Relaxed structures: MoReS4

Sheets with different numbers of (001) layers were taken from layered MoReS4, stacked as in the bulk. Indices refer to the conventional cell of the ordered crystal (C2/m). Each sheet stands free in vacuum, and its atoms and in-plane lattice relaxed.

MoReS4 (C2/m), relaxed in r2SCAN+D3(BJ) (VASP):
{"group": "C2/m", "cell": {"a": 11.311, "b": 6.491, "c": 6.34, "beta": 107.98}, "sites": [["Mo", "4i", 0.2152, 0.5, 0.4943], ["Re", "4h", 0, 0.2894, 0.5], ["S", "4i", 0.1245, 0.5, 0.7833], ["S", "4i", 0.1257, 0, 0.7044], ["S", "8j", 0.1206, 0.2386, 0.2538]]}

MoReS4 (C2/m), relaxed in rev-vdW-DF2 (VASP):
{"group": "C2/m", "cell": {"a": 11.317, "b": 6.466, "c": 6.356, "beta": 107.83}, "sites": [["Mo", "4i", 0.2167, 0.5, 0.4953], ["Re", "4h", 0, 0.289, 0.5], ["S", "4i", 0.1252, 0.5, 0.786], ["S", "4i", 0.1261, 0, 0.7069], ["S", "8j", 0.12, 0.2383, 0.2508]]}

A sheet of MoReS4 (C2/m), 1 layer, relaxed in r2SCAN+D3(BJ) (VASP):
12
Lattice="6.5013 -0.0057 0 -3.2026 5.608 0 0 0 16.4601" pbc="T T F"
S -1.539 4.698 6.507
S 3.17 1.884 6.726
S 1.633 4.576 6.726
S -0.078 1.815 6.988
Re 1.736 0.694 8.23
Mo 4.533 0.73 8.202
Re -0.121 3.946 8.23
Mo 3.583 3.905 8.258
S 1.693 2.826 9.472
S -0.018 0.064 9.734
S -1.555 2.756 9.734
S -0.049 5.55 9.953

A sheet of MoReS4 (C2/m), 1 layer, relaxed in rev-vdW-DF2 (VASP):
12
Lattice="6.4922 0.0041 0 -3.1897 5.5853 0 0 0 16.4601" pbc="T T F"
S -1.53 4.682 6.488
S 3.164 1.887 6.708
S 1.638 4.559 6.708
S -0.079 1.807 6.972
Re 1.732 0.699 8.23
Mo 4.537 0.739 8.208
Re -0.113 3.929 8.23
Mo 3.575 3.893 8.252
S 1.698 2.821 9.488
S -0.019 0.069 9.752
S -1.545 2.741 9.752
S -0.041 5.532 9.972

A sheet of MoReS4 (C2/m), 2 layers, relaxed in r2SCAN+D3(BJ) (VASP):
24
Lattice="6.5102 -0.0085 0 -3.2094 5.62 0 0 0 22.5112" pbc="T T F"
S -1.538 4.711 6.497
S 3.175 1.89 6.714
S 1.638 4.582 6.715
S -0.077 1.818 6.978
Re 1.741 0.698 8.216
Mo 4.538 0.728 8.183
Mo 3.589 3.912 8.246
Re -0.119 3.953 8.216
S 1.696 2.831 9.453
S -0.021 0.068 9.706
S -1.557 2.755 9.706
S -0.049 5.561 9.93
S 3.279 3.736 12.581
S 1.486 0.931 12.805
S -0.05 3.618 12.805
S 4.743 0.846 13.058
Mo 1.902 2.949 14.328
Re 4.698 2.979 14.295
Re 3.349 5.343 14.295
Mo -0.359 5.385 14.265
S 0.006 1.867 15.533
S 3.264 1.787 15.797
S 1.592 4.715 15.796
S -1.742 4.595 16.014

A sheet of MoReS4 (C2/m), 2 layers, relaxed in rev-vdW-DF2 (VASP):
24
Lattice="6.5019 0.0017 0 -3.1966 5.5975 0 0 0 22.5112" pbc="T T F"
S -1.529 4.693 6.472
S 3.173 1.891 6.689
S 1.644 4.568 6.69
S -0.074 1.812 6.956
Re 1.74 0.701 8.21
Mo 4.546 0.739 8.184
Re -0.11 3.939 8.211
Mo 3.581 3.9 8.234
S 1.702 2.826 9.467
S -0.019 0.072 9.722
S -1.546 2.743 9.723
S -0.036 5.545 9.947
S 3.276 3.728 12.564
S 1.48 0.931 12.789
S -0.046 3.602 12.789
S 4.735 0.849 13.044
Mo 1.891 2.936 14.327
Re 4.697 2.974 14.301
Re 3.35 5.334 14.301
Mo -0.341 5.373 14.277
S 0.009 1.862 15.555
S 3.264 1.785 15.822
S 1.597 4.706 15.821
S -1.732 4.579 16.039
